Relaxed structures: MgSiO3

A uniaxial stress strained MgSiO3 along [010]. Positive strain is tensile. Indices refer to the conventional cell of the ordered crystal (C2/m). The atoms and the rest of the lattice relaxed, so that the only stress is the imposed one.

MgSiO3 (C2/m), +0.75% uniaxial strain along [010], relaxed in PBE:
{"group": "C2/m", "cell": {"a": 12.767, "b": 2.941, "c": 5.633, "beta": 100.05}, "sites": [["Mg", "4i", 0.16, 0.5, 0.3161], ["O", "4i", 0.0233, 0.5, 0.748], ["O", "4i", 0.1486, 0, 0.073], ["O", "4i", 0.1691, 0, 0.5861], ["Si", "4i", 0.0938, 0, 0.7942]]}

MgSiO3 (C2/m), +1.5% uniaxial strain along [010], relaxed in PBE:
{"group": "C2/m", "cell": {"a": 12.719, "b": 2.963, "c": 5.631, "beta": 100.14}, "sites": [["Mg", "4i", 0.1595, 0.5, 0.3162], ["O", "4i", 0.0235, 0.5, 0.7483], ["O", "4i", 0.1484, 0, 0.0739], ["O", "4i", 0.1689, 0, 0.5859], ["Si", "4i", 0.0937, 0, 0.7944]]}

MgSiO3 (C2/m), +2.25% uniaxial strain along [010], relaxed in PBE:
{"group": "C2/m", "cell": {"a": 12.672, "b": 2.985, "c": 5.629, "beta": 100.22}, "sites": [["Mg", "4i", 0.1591, 0.5, 0.3163], ["O", "4i", 0.0238, 0.5, 0.7488], ["O", "4i", 0.1482, 0, 0.0747], ["O", "4i", 0.1688, 0, 0.5858], ["Si", "4i", 0.0937, 0, 0.7947]]}

MgSiO3 (C2/m), +2.25% uniaxial strain along [010], other dimensions held, relaxed in PBE:
{"group": "C2/m", "cell": {"a": 12.814, "b": 2.985, "c": 5.635, "beta": 99.96}, "sites": [["Mg", "4i", 0.1597, 0.5, 0.3165], ["O", "4i", 0.0251, 0.5, 0.7491], ["O", "4i", 0.1478, 0, 0.0747], ["O", "4i", 0.1692, 0, 0.5864], ["Si", "4i", 0.0941, 0, 0.795]]}
